Relaxed structures: Tl2HgSnTe4

In Tl2HgSnTe4, a fraction x of the Tl atoms was replaced by K. Every composition used one cell of 8 atoms with 2 of these sites, and the atoms and the lattice relaxed.

Tl2HgSnTe4 (I-42m), relaxed in r2SCAN (VASP):
{"group": "I-42m", "cell": {"a": 8.626, "c": 7.299}, "sites": [["Hg", "2a", 0, 0, 0], ["Sn", "2b", 0, 0, 0.5], ["Te", "8i", 0.1788, 0.1788, 0.7381], ["Tl", "4c", 0, 0.5, 0]]}

Tl2HgSnTe4 (I-42m), relaxed in PBEsol (VASP):
{"group": "I-42m", "cell": {"a": 8.386, "c": 7.099}, "sites": [["Hg", "2a", 0, 0, 0], ["Sn", "2b", 0, 0, 0.5], ["Te", "8i", 0.1865, 0.1865, 0.742], ["Tl", "4c", 0, 0.5, 0]]}

Tl2HgSnTe4 (I-42m), relaxed in vdW-DF3-opt1 (Quantum ESPRESSO):
{"group": "I-42m", "cell": {"a": 8.419, "c": 7.158}, "sites": [["Hg", "2a", 0, 0, 0], ["Sn", "2b", 0, 0, 0.5], ["Te", "8i", 0.1869, 0.1869, 0.7408], ["Tl", "4c", 0, 0.5, 0]]}

Tl2HgSnTe4 (I-42m), relaxed in LDA (GPAW):
{"group": "I-42m", "cell": {"a": 8.241, "c": 6.983}, "sites": [["Hg", "2a", 0, 0, 0], ["Sn", "2b", 0, 0, 0.5], ["Te", "8i", 0.1887, 0.1887, 0.7434], ["Tl", "4c", 0, 0.5, 0]]}

Tl2HgSnTe4 (I-42m), relaxed in r2SCAN0 (VASP):
{"group": "I-42m", "cell": {"a": 8.576, "c": 7.266}, "sites": [["Hg", "2a", 0, 0, 0], ["Sn", "2b", 0, 0, 0.5], ["Te", "8i", 0.1772, 0.1772, 0.7379], ["Tl", "4c", 0, 0.5, 0]]}

KTlHgSnTe4 (I222), relaxed in PBEsol (VASP):
{"group": "I222", "cell": {"a": 7.178, "b": 8.372, "c": 8.493}, "sites": [["Hg", "2a", 0, 0, 0], ["K", "2d", 0, 0.5, 0], ["Sn", "2b", 0, 0.5, 0.5], ["Te", "8k", 0.2413, 0.3156, 0.3165], ["Tl", "2c", 0, 0, 0.5]]}

KTlHgSnTe4 (I222), relaxed in LDA (GPAW):
{"group": "I222", "cell": {"a": 7.057, "b": 8.217, "c": 8.33}, "sites": [["Hg", "2a", 0, 0, 0], ["K", "2d", 0, 0.5, 0], ["Sn", "2b", 0, 0.5, 0.5], ["Te", "8k", 0.2425, 0.3135, 0.3142], ["Tl", "2c", 0, 0, 0.5]]}

KTlHgSnTe4 (I222), relaxed in r2SCAN0 (VASP):
{"group": "I222", "cell": {"a": 7.325, "b": 8.558, "c": 8.64}, "sites": [["Hg", "2a", 0, 0, 0], ["K", "2d", 0, 0.5, 0], ["Sn", "2b", 0, 0.5, 0.5], ["Te", "8k", 0.2378, 0.324, 0.3246], ["Tl", "2c", 0, 0, 0.5]]}

KTlHgSnTe4 (I222), relaxed in HSE06 (VASP):
{"group": "I222", "cell": {"a": 7.357, "b": 8.6, "c": 8.712}, "sites": [["Hg", "2a", 0, 0, 0], ["K", "2d", 0, 0.5, 0], ["Sn", "2b", 0, 0.5, 0.5], ["Te", "8k", 0.2377, 0.3238, 0.3248], ["Tl", "2c", 0, 0, 0.5]]}

K2HgSnTe4 (I-42m), relaxed in r2SCAN (VASP):
{"group": "I-42m", "cell": {"a": 8.71, "c": 7.424}, "sites": [["Hg", "2a", 0, 0, 0], ["K", "4c", 0, 0.5, 0], ["Sn", "2b", 0, 0, 0.5], ["Te", "8i", 0.175, 0.175, 0.7373]]}

K2HgSnTe4 (I-42m), relaxed in vdW-DF3-opt1 (Quantum ESPRESSO):
{"group": "I-42m", "cell": {"a": 8.513, "c": 7.277}, "sites": [["Hg", "2a", 0, 0, 0], ["K", "4c", 0, 0.5, 0], ["Sn", "2b", 0, 0, 0.5], ["Te", "8i", 0.1826, 0.1826, 0.7393]]}

K2HgSnTe4 (I-42m), relaxed in HSE06 (VASP):
{"group": "I-42m", "cell": {"a": 8.741, "c": 7.422}, "sites": [["Hg", "2a", 0, 0, 0], ["K", "4c", 0, 0.5, 0], ["Sn", "2b", 0, 0, 0.5], ["Te", "8i", 0.173, 0.173, 0.7371]]}
